Crystal record: YScTl2Se4 (P1)

This crystal was built from YScTl2Te4 (P2/m) by replacing Te by Se, then rearranging the Sc and Y atoms into a pattern of space group P1.

Structure relaxed by r2SCAN in the program VASP. Also run on that structure: the hybrid HSE06 (VASP).

Computing times, on virtual CPUs of a shared Intel Xeon server
Method | k-points | One run
r2SCAN (VASP) | 3×3×2 | not given
r2SCAN (GPAW) | 3×3×2 | 94 min on 8 CPUs
HSE06 (VASP) | 2×2×1 | not given
One run is the wall time to compute the 24-atom cell from scratch, at fixed geometry with those k-points, plus any analysis of its bands, orbitals and charges, which differs between methods.

Spin-orbit coupling is left out of the properties listed below, though the crystal holds Tl. A review of the runs doubts the band gap from HSE06 (VASP), as the k-points may have missed a band edge, or a crossing of bands.

The crystal is triclinic (P1). Its primitive cell in POSCAR format:
YScTl2Se4
1.0
7.0512 -4.0679 -0.0014
-2.3495 4.069 7.7262
-7.0399 -8.1301 -0.0023
Sc Y Se Tl
3 3 12 6
Direct
0.5017 0.4993 0.0015
0.8335 0.502 0.3297
0.9983 0.4989 0.002
0.1653 0.4988 0.6688
0.3335 0.5019 0.3304
0.6677 0.4992 0.6675
0.3843 0.6952 0.1452
0.7323 0.7045 0.4856
0.0576 0.7009 0.8328
0.6157 0.3031 0.8525
0.9379 0.3059 0.1754
0.2719 0.2903 0.5084
0.1136 0.3018 0.8549
0.4555 0.306 0.1747
0.7739 0.2967 0.5007
0.5595 0.7017 0.8304
0.8829 0.69 0.153
0.215 0.7041 0.4863
0.0016 0.0008 0.0062
0.3295 0.9957 0.326
0.6692 0.0039 0.6678
0.1684 0.0009 0.673
0.502 0.0029 0.0011
0.8292 0.9958 0.3258

Property | Method and value
Band gap (eV) | r2SCAN gives 1.17, HSE06 gives 1.47
Formation energy (eV/atom) | r2SCAN gives −1.538
Volume per atom (Å³) | r2SCAN gives 27.67
Harmonic-mean hole mass (m_e) | r2SCAN gives 0.27

In r2SCAN the gap is nearly direct in this ordered cell; the valence edge is mainly Se p and Tl s; the conduction edge is mainly Sc d. PBEsol in the program GPAW disagrees on the band gap, giving 0.53 eV. SOGGA11 typically makes a semiconductor's gap 1.0 eV too narrow. SOGGA11 in the program VASP disagrees on the band gap, giving 0.67 eV.

At 0 K, the machine-learned potential PET-MAD-S 1.6 finds no imaginary vibration in a supercell of 48 atoms.